Computed properties of Ge2Sn4S3Se3 (P2/m)

This crystal was modelled from Pb2Sn4S3Se3 (P2/m; itself made from PbSn2Se3 by substitution) by replacing Pb by Ge.

VASP relaxed the cell in PBEsol, with PBE PAW potentials (S, Ge_d, Se, Sn_d), a 500 eV cutoff, Gaussian smearing of 0.02 eV. A copy was also relaxed with the machine-learned potential MACE-MPA-0.

Computing times, on virtual CPUs of a shared server
Method | k-points | One run
PBEsol (VASP) | 4×6×3 | 5.4 min on 1 CPU
MACE-MPA-0 | n/a | under 1 s on 1 CPU
One run is the wall time to compute the 12-atom cell from scratch, at fixed geometry with those k-points, plus any analysis of its bands, orbitals and charges, which differs between methods.

A machine-learned potential finds that this structure, once disturbed, distorts and gains at least 28 meV per atom. The formation energy's elemental references include the S8 molecule.

The crystal is monoclinic (P2/m). Its primitive cell in POSCAR format:
Ge2Sn4S3Se3
1.0
0 7.004 -0.0014
4.0407 0 0
0 0.0091 -9.9259
S Se Sn Ge
3 3 4 2
Direct
0.1663 0.5 0.1514
0.8337 0.5 0.8486
0.5 0.5 0.5
0.3331 0 0.85
0 0 0.5
0.6669 0 0.15
0.1663 0.5 0.6755
0.3338 0 0.3251
0.6662 0 0.6749
0.8337 0.5 0.3245
0 0 0
0.5 0.5 0

At 0 K, MACE-MPA-0 finds it unstable, with imaginary vibration at the zone centre (down to 101i cm⁻¹).

Property | Method and value
Formation energy (eV/atom) | PBEsol gives −0.362, MACE-MPA-0 gives −0.335
Volume per atom (Å³) | PBEsol gives 23.41, MACE-MPA-0 gives 24.72
Bulk modulus (GPa) | MACE-MPA-0 gives 56

It has no band gap in PBEsol.